Relaxed structures: SnCu

In SnCu, one Cu atom in 16 was replaced by Ni, Ag or Au. All runs used one cell of 32 atoms, in which the atoms and the lattice relaxed.

SnCu (P63/mmc), relaxed in r2SCAN+rVV10:
{"group": "P6_3/mmc", "cell": {"a": 4.115, "c": 5.005}, "sites": [["Cu", "2a", 0, 0, 0], ["Sn", "2d", "1/3", "2/3", 0.75]]}

SnCu (P63/mmc), relaxed in HSE06:
{"group": "P6_3/mmc", "cell": {"a": 4.153, "c": 5.083}, "sites": [["Cu", "2a", 0, 0, 0], ["Sn", "2d", "1/3", "2/3", 0.75]]}

Ni substituting for Cu in SnCu (P63/mmc), 1 in 16, relaxed in r2SCAN:
{"group": "P-3m1", "cell": {"a": 8.236, "c": 10.076}, "sites": [["Cu", "1b", 0, 0, 0.5], ["Cu", "2c", 0, 0, 0.2526], ["Cu", "3e", 0, 0.5, 0], ["Cu", "3f", 0, 0.5, 0.5], ["Cu", "6i", 0.0019, 0.5009, 0.2484], ["Ni", "1a", 0, 0, 0], ["Sn", "2d", "1/3", "2/3", 0.3754], ["Sn", "2d", "1/3", "2/3", 0.8752], ["Sn", "6i", 0.1627, 0.3254, 0.1218], ["Sn", "6i", 0.1674, 0.3348, 0.6253]]}

Ni substituting for Cu in SnCu (P63/mmc), 1 in 16, relaxed in PBEsol:
{"group": "P-3m1", "cell": {"a": 8.191, "c": 10.01}, "sites": [["Cu", "1b", 0, 0, 0.5], ["Cu", "2c", 0, 0, 0.2525], ["Cu", "3e", 0, 0.5, 0], ["Cu", "3f", 0, 0.5, 0.5], ["Cu", "6i", 0.0019, 0.5009, 0.2485], ["Ni", "1a", 0, 0, 0], ["Sn", "2d", "1/3", "2/3", 0.3751], ["Sn", "2d", "1/3", "2/3", 0.8753], ["Sn", "6i", 0.1629, 0.3258, 0.1221], ["Sn", "6i", 0.1674, 0.3347, 0.6252]]}

Ni substituting for Cu in SnCu (P63/mmc), 1 in 16, relaxed in r2SCAN+rVV10:
{"group": "P-3m1", "cell": {"a": 8.196, "c": 10.023}, "sites": [["Cu", "1b", 0, 0, 0.5], ["Cu", "2c", 0, 0, 0.2525], ["Cu", "3e", 0, 0.5, 0], ["Cu", "3f", 0, 0.5, 0.5], ["Cu", "6i", 0.0018, 0.5009, 0.2485], ["Ni", "1a", 0, 0, 0], ["Sn", "2d", "1/3", "2/3", 0.3753], ["Sn", "2d", "1/3", "2/3", 0.8752], ["Sn", "6i", 0.1629, 0.3257, 0.1219], ["Sn", "6i", 0.1673, 0.3347, 0.6253]]}

Ni substituting for Cu in SnCu (P63/mmc), 1 in 16, relaxed in HSE06:
{"group": "P-3m1", "cell": {"a": 8.267, "c": 10.157}, "sites": [["Cu", "1b", 0, 0, 0.5], ["Cu", "2c", 0, 0, 0.2531], ["Cu", "3e", 0, 0.5, 0], ["Cu", "3f", 0, 0.5, 0.5], ["Cu", "6i", 0.0032, 0.5016, 0.248], ["Ni", "1a", 0, 0, 0], ["Sn", "2d", "1/3", "2/3", 0.3765], ["Sn", "2d", "1/3", "2/3", 0.8744], ["Sn", "6i", 0.1617, 0.3235, 0.1207], ["Sn", "6i", 0.1676, 0.3352, 0.6256]]}

Ag substituting for Cu in SnCu (P63/mmc), 1 in 16, relaxed in r2SCAN:
{"group": "P-3m1", "cell": {"a": 8.301, "c": 10.143}, "sites": [["Ag", "1a", 0, 0, 0], ["Cu", "1b", 0, 0, 0.5], ["Cu", "2c", 0, 0, 0.2564], ["Cu", "3e", 0, 0.5, 0], ["Cu", "3f", 0, 0.5, 0.5], ["Cu", "6i", 0.0036, 0.5018, 0.7486], ["Sn", "2d", "1/3", "2/3", 0.3757], ["Sn", "2d", "1/3", "2/3", 0.8771], ["Sn", "6i", 0.167, 0.3341, 0.624], ["Sn", "6i", 0.1715, 0.3431, 0.1318]]}

Ag substituting for Cu in SnCu (P63/mmc), 1 in 16, relaxed in PBEsol:
{"group": "P-3m1", "cell": {"a": 8.252, "c": 10.084}, "sites": [["Ag", "1a", 0, 0, 0], ["Cu", "1b", 0, 0, 0.5], ["Cu", "2c", 0, 0, 0.2563], ["Cu", "3e", 0, 0.5, 0], ["Cu", "3f", 0, 0.5, 0.5], ["Cu", "6i", 0.0037, 0.5019, 0.7486], ["Sn", "2d", "1/3", "2/3", 0.376], ["Sn", "2d", "1/3", "2/3", 0.877], ["Sn", "6i", 0.167, 0.334, 0.624], ["Sn", "6i", 0.1713, 0.3427, 0.1314]]}

Ag substituting for Cu in SnCu (P63/mmc), 1 in 16, relaxed in r2SCAN+rVV10:
{"group": "P-3m1", "cell": {"a": 8.261, "c": 10.089}, "sites": [["Ag", "1a", 0, 0, 0], ["Cu", "1b", 0, 0, 0.5], ["Cu", "2c", 0, 0, 0.2564], ["Cu", "3e", 0, 0.5, 0], ["Cu", "3f", 0, 0.5, 0.5], ["Cu", "6i", 0.0036, 0.5018, 0.7486], ["Sn", "2d", "1/3", "2/3", 0.3758], ["Sn", "2d", "1/3", "2/3", 0.8769], ["Sn", "6i", 0.167, 0.334, 0.624], ["Sn", "6i", 0.1714, 0.3428, 0.1318]]}

Ag substituting for Cu in SnCu (P63/mmc), 1 in 16, relaxed in HSE06:
{"group": "P-3m1", "cell": {"a": 8.336, "c": 10.242}, "sites": [["Ag", "1a", 0, 0, 0], ["Cu", "1b", 0, 0, 0.5], ["Cu", "2c", 0, 0, 0.2559], ["Cu", "3e", 0, 0.5, 0], ["Cu", "3f", 0, 0.5, 0.5], ["Cu", "6i", 0.0043, 0.5021, 0.7486], ["Sn", "2d", "1/3", "2/3", 0.3754], ["Sn", "2d", "1/3", "2/3", 0.8778], ["Sn", "6i", 0.1669, 0.3338, 0.6238], ["Sn", "6i", 0.1715, 0.343, 0.1318]]}

Au substituting for Cu in SnCu (P63/mmc), 1 in 16, relaxed in r2SCAN:
{"group": "P-3m1", "cell": {"a": 8.303, "c": 10.137}, "sites": [["Au", "1a", 0, 0, 0], ["Cu", "1b", 0, 0, 0.5], ["Cu", "2c", 0, 0, 0.2574], ["Cu", "3e", 0, 0.5, 0], ["Cu", "3f", 0, 0.5, 0.5], ["Cu", "6i", 0.0037, 0.5018, 0.749], ["Sn", "2d", "1/3", "2/3", 0.3769], ["Sn", "2d", "1/3", "2/3", 0.877], ["Sn", "6i", 0.1672, 0.3344, 0.6238], ["Sn", "6i", 0.1713, 0.3426, 0.1309]]}

Au substituting for Cu in SnCu (P63/mmc), 1 in 16, relaxed in PBEsol:
{"group": "P-3m1", "cell": {"a": 8.257, "c": 10.079}, "sites": [["Au", "1a", 0, 0, 0], ["Cu", "1b", 0, 0, 0.5], ["Cu", "2c", 0, 0, 0.2571], ["Cu", "3e", 0, 0.5, 0], ["Cu", "3f", 0, 0.5, 0.5], ["Cu", "6i", 0.0039, 0.5019, 0.7489], ["Sn", "2d", "1/3", "2/3", 0.3769], ["Sn", "2d", "1/3", "2/3", 0.8772], ["Sn", "6i", 0.1672, 0.3343, 0.6238], ["Sn", "6i", 0.1714, 0.3428, 0.1307]]}

Au substituting for Cu in SnCu (P63/mmc), 1 in 16, relaxed in r2SCAN+rVV10:
{"group": "P-3m1", "cell": {"a": 8.263, "c": 10.082}, "sites": [["Au", "1a", 0, 0, 0], ["Cu", "1b", 0, 0, 0.5], ["Cu", "2c", 0, 0, 0.2573], ["Cu", "3e", 0, 0.5, 0], ["Cu", "3f", 0, 0.5, 0.5], ["Cu", "6i", 0.0037, 0.5019, 0.749], ["Sn", "2d", "1/3", "2/3", 0.3769], ["Sn", "2d", "1/3", "2/3", 0.877], ["Sn", "6i", 0.1672, 0.3344, 0.6238], ["Sn", "6i", 0.1713, 0.3425, 0.131]]}

Au substituting for Cu in SnCu (P63/mmc), 1 in 16, relaxed in HSE06:
{"group": "P-3m1", "cell": {"a": 8.336, "c": 10.233}, "sites": [["Au", "1a", 0, 0, 0], ["Cu", "1b", 0, 0, 0.5], ["Cu", "2c", 0, 0, 0.2567], ["Cu", "3e", 0, 0.5, 0], ["Cu", "3f", 0, 0.5, 0.5], ["Cu", "6i", 0.004, 0.502, 0.7491], ["Sn", "2d", "1/3", "2/3", 0.3769], ["Sn", "2d", "1/3", "2/3", 0.8779], ["Sn", "6i", 0.1672, 0.3344, 0.6238], ["Sn", "6i", 0.1709, 0.3418, 0.1305]]}
